Relaxed structures: LiNbO2

A uniaxial stress strained LiNbO2 along [11-20]. Positive strain is tensile. The atoms and the rest of the lattice relaxed, so that the only stress is the imposed one.

LiNbO2 (P63/mmc), relaxed in HSE06 (VASP):
{"group": "P6_3/mmc", "cell": {"a": 2.889, "c": 10.412}, "sites": [["Li", "2a", 0, 0, 0], ["Nb", "2c", "1/3", "2/3", 0.25], ["O", "4f", "1/3", "2/3", 0.6241]]}

LiNbO2 (P63/mmc), -1.2% uniaxial strain along [11-20], relaxed in HSE06 (VASP):
{"group": "Cmcm", "cell": {"a": 2.855, "b": 5.021, "c": 10.428}, "sites": [["Li", "4a", 0, 0, 0], ["Nb", "4c", 0, 0.3312, 0.25], ["O", "8f", 0, 0.3357, 0.624]]}

LiNbO2 (P63/mmc), -1.2% uniaxial strain along [11-20], relaxed in PBEsol (VASP):
{"group": "Cmcm", "cell": {"a": 2.857, "b": 5.024, "c": 10.406}, "sites": [["Li", "4a", 0, 0, 0], ["Nb", "4c", 0, 0.3318, 0.25], ["O", "8f", 0, 0.3352, 0.6232]]}

LiNbO2 (P63/mmc), -1.2% uniaxial strain along [11-20], relaxed in r2SCAN (VASP):
{"group": "Cmcm", "cell": {"a": 2.868, "b": 5.044, "c": 10.434}, "sites": [["Li", "4a", 0, 0, 0], ["Nb", "4c", 0, 0.3316, 0.25], ["O", "8f", 0, 0.3353, 0.6227]]}

LiNbO2 (P63/mmc), -2.4% uniaxial strain along [11-20], relaxed in HSE06 (VASP):
{"group": "Cmcm", "cell": {"a": 2.82, "b": 5.038, "c": 10.446}, "sites": [["Li", "4a", 0, 0, 0], ["Nb", "4c", 0, 0.3293, 0.25], ["O", "8f", 0, 0.3379, 0.6239]]}

LiNbO2 (P63/mmc), -2.4% uniaxial strain along [11-20], relaxed in PBEsol (VASP):
{"group": "Cmcm", "cell": {"a": 2.822, "b": 5.04, "c": 10.425}, "sites": [["Li", "4a", 0, 0, 0], ["Nb", "4c", 0, 0.3306, 0.25], ["O", "8f", 0, 0.3367, 0.6231]]}

LiNbO2 (P63/mmc), -2.4% uniaxial strain along [11-20], relaxed in r2SCAN (VASP):
{"group": "Cmcm", "cell": {"a": 2.833, "b": 5.06, "c": 10.452}, "sites": [["Li", "4a", 0, 0, 0], ["Nb", "4c", 0, 0.33, 0.25], ["O", "8f", 0, 0.3371, 0.6226]]}

LiNbO2 (P63/mmc), -3.6% uniaxial strain along [11-20], relaxed in HSE06 (VASP):
{"group": "Cmcm", "cell": {"a": 2.785, "b": 5.055, "c": 10.464}, "sites": [["Li", "4a", 0, 0, 0], ["Nb", "4c", 0, 0.3275, 0.25], ["O", "8f", 0, 0.34, 0.6237]]}

LiNbO2 (P63/mmc), -3.6% uniaxial strain along [11-20], relaxed in PBEsol (VASP):
{"group": "Cmcm", "cell": {"a": 2.787, "b": 5.056, "c": 10.446}, "sites": [["Li", "4a", 0, 0, 0], ["Nb", "4c", 0, 0.3295, 0.25], ["O", "8f", 0, 0.3382, 0.6229]]}

LiNbO2 (P63/mmc), -3.6% uniaxial strain along [11-20], relaxed in r2SCAN (VASP):
{"group": "Cmcm", "cell": {"a": 2.798, "b": 5.077, "c": 10.471}, "sites": [["Li", "4a", 0, 0, 0], ["Nb", "4c", 0, 0.3286, 0.25], ["O", "8f", 0, 0.3388, 0.6225]]}

LiNbO2 (P63/mmc), -3.6% uniaxial strain along [11-20], other dimensions held, relaxed in HSE06 (VASP):
{"group": "Cmcm", "cell": {"a": 2.785, "b": 5.004, "c": 10.413}, "sites": [["Li", "4a", 0, 0, 0], ["Nb", "4c", 0, 0.3297, 0.25], ["O", "8f", 0, 0.3377, 0.623]]}

LiNbO2 (P63/mmc), -3.6% uniaxial strain along [11-20], other dimensions held, relaxed in PBEsol (VASP):
{"group": "Cmcm", "cell": {"a": 2.787, "b": 5.008, "c": 10.389}, "sites": [["Li", "4a", 0, 0, 0], ["Nb", "4c", 0, 0.3311, 0.25], ["O", "8f", 0, 0.3365, 0.6221]]}

LiNbO2 (P63/mmc), -3.6% uniaxial strain along [11-20], other dimensions held, relaxed in r2SCAN (VASP):
{"group": "Cmcm", "cell": {"a": 2.798, "b": 5.028, "c": 10.417}, "sites": [["Li", "4a", 0, 0, 0], ["Nb", "4c", 0, 0.3306, 0.25], ["O", "8f", 0, 0.3368, 0.6217]]}
